Crystal record: ErLa15Ni13 (Amm2)

The starting structure is that of La16Al13 (Amm2), with the La on one of its sites replaced by Er, and Al replaced by Ni.

Method
VASP relaxed the atoms and the lattice in PBE, with PBE PAW potentials (Ni_pv, La, Er_3), a 520 eV cutoff, Gaussian smearing of 0.1 eV and 3×4×4 k-points along the computed cell's own vectors. The spins are collinear and spin–orbit coupling is left out, so no moment has an orbital part. An atom's moment is the part within a sphere round it, so the atoms' moments needn't add up to the cell's.

Computing times, on virtual CPUs of a shared Intel Xeon server
Method | k-points | Work | Runs | Total CPU time
PBE (VASP) | 3×4×4 | 1 cell of 29 atoms, relaxed | 7 | 52 h
A total includes any relaxation, mostly from another method's geometry, and further runs for band edges, spin states, other properties or references, whose cells and meshes can differ.

The atoms moved far, or the cell changed much in shape, as it relaxed. So its bonds may not be those of the starting structure. The 4f electrons of Er are frozen in the core, as in Er³⁺, so no computed moment includes theirs. By Hund's rules the free ion has 9 μB, from spin and orbit together, and a crystal's field can lower that. The PBE formation energy is against the pure elements, each relaxed by the same method, and has no fitted corrections. In a test on known compounds, such values lay typically 0.05 eV per atom from measured enthalpies, and over 0.18 in one case of ten. It doesn't show whether the crystal is stable against other compounds.

Structure
The crystal is orthorhombic, Amm2 (No. 38), with a = 10.625 Å, b = 16.110 Å, c = 7.807 Å. These and the sites are of the conventional cell, and the computed one has 29 atoms.

Element | Site | Position | Spin moment in PBE, without the 4f electrons of Er (μB)
Ni | 4c | 0.2382, 0, 0.9794 | 0.00
Ni | 4c | 0.2984, 0, 0.2901 | 0.00
Ni | 4e | 1/2, 0.2792, 0.3274 | 0.00
Ni | 8f | 0.2926, 0.3578, 0.3790 | 0.00
Ni | 2b | 1/2, 0, 0.4552 | 0.00
Ni | 4d | 0, 0.1570, 0.4715 | 0.00
La | 8f | 0.1743, 0.1654, 0.1906 | 0.00
La | 4d | 0, 0.3417, 0.3061 | 0.00
La | 4c | 0.1648, 0, 0.5674 | 0.00
La | 8f | 0.3395, 0.3259, 0.0511 | 0.00
La | 4e | 1/2, 0.1136, 0.1444 | 0.00
La | 2b | 1/2, 0, 0.7741 | 0.00
Er | 2a | 0, 0, 0.1154 | 0.00

Results
Property | Method and value
Net spin moment of the 29-atom cell, without the 4f electrons of Er | PBE gives 0.00 μB
Formation energy | PBE gives −0.190 eV/atom
Volume | PBE gives 23.04 Å³ per atom

In PBE the state given has no atom with a moment of 0.1 μB or more, and no gap or one of under 0.1 eV. Its spins started with sizes of 1.5 μB on Ni. The crystal was first relaxed from a start with parallel spins, and two other patterns of signs were then tried at that geometry. Both ended with much the same moments as the first. An order that wasn't tried may lie lower. The relaxation kept the symmetry of the atoms and their starting spins. Any distortions of under 0.02 Å were then averaged out.